Relaxed structures: TiPt2Al

Biaxial strain was applied to TiPt2Al in the (001) plane. Positive strain is tensile. The atoms and the rest of the lattice relaxed, so that the only stress is the imposed one.

TiPt2Al (P4/mmm), relaxed in rev-vdW-DF2 (VASP):
{"group": "P4/mmm", "cell": {"a": 2.857, "c": 7.273}, "sites": [["Al", "1a", 0, 0, 0], ["Pt", "2h", 0.5, 0.5, 0.2323], ["Ti", "1b", 0, 0, 0.5]]}

TiPt2Al (P4/mmm), relaxed in vdW-DF3-opt2 (Quantum ESPRESSO):
{"group": "P4/mmm", "cell": {"a": 2.859, "c": 7.266}, "sites": [["Al", "1a", 0, 0, 0], ["Pt", "2h", 0.5, 0.5, 0.2334], ["Ti", "1b", 0, 0, 0.5]]}

TiPt2Al (P4/mmm), relaxed in SCAN (VASP):
{"group": "P4/mmm", "cell": {"a": 2.811, "c": 7.243}, "sites": [["Al", "1a", 0, 0, 0], ["Pt", "2h", 0.5, 0.5, 0.2297], ["Ti", "1b", 0, 0, 0.5]]}

TiPt2Al (P4/mmm), relaxed in optB88-vdW (CP2K):
{"group": "P4/mmm", "cell": {"a": 2.881, "c": 7.268}, "sites": [["Al", "1a", 0, 0, 0], ["Pt", "2h", 0.5, 0.5, 0.2312], ["Ti", "1b", 0, 0, 0.5]]}

TiPt2Al (P4/mmm), -1% biaxial strain in the (001) plane, relaxed in r2SCAN (our DFT code):
{"group": "P4/mmm", "cell": {"a": 2.823, "c": 7.359}, "sites": [["Al", "1a", 0, 0, 0], ["Pt", "2h", 0.5, 0.5, 0.2315], ["Ti", "1b", 0, 0, 0.5]]}

TiPt2Al (P4/mmm), -1% biaxial strain in the (001) plane, relaxed in PBEsol (our DFT code):
{"group": "P4/mmm", "cell": {"a": 2.802, "c": 7.37}, "sites": [["Al", "1a", 0, 0, 0], ["Pt", "2h", 0.5, 0.5, 0.2342], ["Ti", "1b", 0, 0, 0.5]]}

TiPt2Al (P4/mmm), -1% biaxial strain in the (001) plane, relaxed in rev-vdW-DF2 (VASP):
{"group": "P4/mmm", "cell": {"a": 2.829, "c": 7.371}, "sites": [["Al", "1a", 0, 0, 0], ["Pt", "2h", 0.5, 0.5, 0.2332], ["Ti", "1b", 0, 0, 0.5]]}

TiPt2Al (P4/mmm), -1% biaxial strain in the (001) plane, relaxed in SCAN (VASP):
{"group": "P4/mmm", "cell": {"a": 2.782, "c": 7.34}, "sites": [["Al", "1a", 0, 0, 0], ["Pt", "2h", 0.5, 0.5, 0.2307], ["Ti", "1b", 0, 0, 0.5]]}

TiPt2Al (P4/mmm), -1% biaxial strain in the (001) plane, relaxed in HSE06 (our DFT code):
{"group": "P4/mmm", "cell": {"a": 2.792, "c": 7.417}, "sites": [["Al", "1a", 0, 0, 0], ["Pt", "2h", 0.5, 0.5, 0.2309], ["Ti", "1b", 0, 0, 0.5]]}

TiPt2Al (P4/mmm), -2% biaxial strain in the (001) plane, relaxed in r2SCAN (our DFT code):
{"group": "P4/mmm", "cell": {"a": 2.794, "c": 7.447}, "sites": [["Al", "1a", 0, 0, 0], ["Pt", "2h", 0.5, 0.5, 0.2325], ["Ti", "1b", 0, 0, 0.5]]}

TiPt2Al (P4/mmm), -2% biaxial strain in the (001) plane, relaxed in PBEsol (our DFT code):
{"group": "P4/mmm", "cell": {"a": 2.774, "c": 7.455}, "sites": [["Al", "1a", 0, 0, 0], ["Pt", "2h", 0.5, 0.5, 0.2351], ["Ti", "1b", 0, 0, 0.5]]}

TiPt2Al (P4/mmm), -2% biaxial strain in the (001) plane, relaxed in rev-vdW-DF2 (VASP):
{"group": "P4/mmm", "cell": {"a": 2.8, "c": 7.46}, "sites": [["Al", "1a", 0, 0, 0], ["Pt", "2h", 0.5, 0.5, 0.2341], ["Ti", "1b", 0, 0, 0.5]]}

TiPt2Al (P4/mmm), -2% biaxial strain in the (001) plane, relaxed in SCAN (VASP):
{"group": "P4/mmm", "cell": {"a": 2.754, "c": 7.421}, "sites": [["Al", "1a", 0, 0, 0], ["Pt", "2h", 0.5, 0.5, 0.2319], ["Ti", "1b", 0, 0, 0.5]]}

TiPt2Al (P4/mmm), -2% biaxial strain in the (001) plane, relaxed in HSE06 (our DFT code):
{"group": "P4/mmm", "cell": {"a": 2.764, "c": 7.489}, "sites": [["Al", "1a", 0, 0, 0], ["Pt", "2h", 0.5, 0.5, 0.232], ["Ti", "1b", 0, 0, 0.5]]}

TiPt2Al (P4/mmm), -3% biaxial strain in the (001) plane, relaxed in r2SCAN (our DFT code):
{"group": "P4/mmm", "cell": {"a": 2.766, "c": 7.529}, "sites": [["Al", "1a", 0, 0, 0], ["Pt", "2h", 0.5, 0.5, 0.2334], ["Ti", "1b", 0, 0, 0.5]]}

TiPt2Al (P4/mmm), -3% biaxial strain in the (001) plane, relaxed in PBEsol (our DFT code):
{"group": "P4/mmm", "cell": {"a": 2.745, "c": 7.542}, "sites": [["Al", "1a", 0, 0, 0], ["Pt", "2h", 0.5, 0.5, 0.2361], ["Ti", "1b", 0, 0, 0.5]]}

TiPt2Al (P4/mmm), -3% biaxial strain in the (001) plane, relaxed in rev-vdW-DF2 (VASP):
{"group": "P4/mmm", "cell": {"a": 2.772, "c": 7.544}, "sites": [["Al", "1a", 0, 0, 0], ["Pt", "2h", 0.5, 0.5, 0.235], ["Ti", "1b", 0, 0, 0.5]]}

TiPt2Al (P4/mmm), -3% biaxial strain in the (001) plane, relaxed in vdW-DF3-opt2 (Quantum ESPRESSO):
{"group": "P4/mmm", "cell": {"a": 2.773, "c": 7.538}, "sites": [["Al", "1a", 0, 0, 0], ["Pt", "2h", 0.5, 0.5, 0.236], ["Ti", "1b", 0, 0, 0.5]]}

TiPt2Al (P4/mmm), -3% biaxial strain in the (001) plane, relaxed in SCAN (VASP):
{"group": "P4/mmm", "cell": {"a": 2.726, "c": 7.507}, "sites": [["Al", "1a", 0, 0, 0], ["Pt", "2h", 0.5, 0.5, 0.2332], ["Ti", "1b", 0, 0, 0.5]]}

TiPt2Al (P4/mmm), -3% biaxial strain in the (001) plane, relaxed in HSE06 (our DFT code):
{"group": "P4/mmm", "cell": {"a": 2.736, "c": 7.59}, "sites": [["Al", "1a", 0, 0, 0], ["Pt", "2h", 0.5, 0.5, 0.2334], ["Ti", "1b", 0, 0, 0.5]]}

TiPt2Al (P4/mmm), -3% biaxial strain in the (001) plane, relaxed in optB88-vdW (CP2K):
{"group": "P4/mmm", "cell": {"a": 2.795, "c": 7.543}, "sites": [["Al", "1a", 0, 0, 0], ["Pt", "2h", 0.5, 0.5, 0.2338], ["Ti", "1b", 0, 0, 0.5]]}

TiPt2Al (P4/mmm), -3% biaxial strain in the (001) plane, other dimensions held, relaxed in r2SCAN (our DFT code):
{"group": "P4/mmm", "cell": {"a": 2.766, "c": 7.262}, "sites": [["Al", "1a", 0, 0, 0], ["Pt", "2h", 0.5, 0.5, 0.2321], ["Ti", "1b", 0, 0, 0.5]]}

TiPt2Al (P4/mmm), -3% biaxial strain in the (001) plane, other dimensions held, relaxed in PBEsol (our DFT code):
{"group": "P4/mmm", "cell": {"a": 2.745, "c": 7.274}, "sites": [["Al", "1a", 0, 0, 0], ["Pt", "2h", 0.5, 0.5, 0.2345], ["Ti", "1b", 0, 0, 0.5]]}

TiPt2Al (P4/mmm), -3% biaxial strain in the (001) plane, other dimensions held, relaxed in rev-vdW-DF2 (VASP):
{"group": "P4/mmm", "cell": {"a": 2.772, "c": 7.272}, "sites": [["Al", "1a", 0, 0, 0], ["Pt", "2h", 0.5, 0.5, 0.2335], ["Ti", "1b", 0, 0, 0.5]]}

TiPt2Al (P4/mmm), -3% biaxial strain in the (001) plane, other dimensions held, relaxed in SCAN (VASP):
{"group": "P4/mmm", "cell": {"a": 2.726, "c": 7.243}, "sites": [["Al", "1a", 0, 0, 0], ["Pt", "2h", 0.5, 0.5, 0.2315], ["Ti", "1b", 0, 0, 0.5]]}

TiPt2Al (P4/mmm), -3% biaxial strain in the (001) plane, other dimensions held, relaxed in HSE06 (our DFT code):
{"group": "P4/mmm", "cell": {"a": 2.736, "c": 7.355}, "sites": [["Al", "1a", 0, 0, 0], ["Pt", "2h", 0.5, 0.5, 0.2319], ["Ti", "1b", 0, 0, 0.5]]}
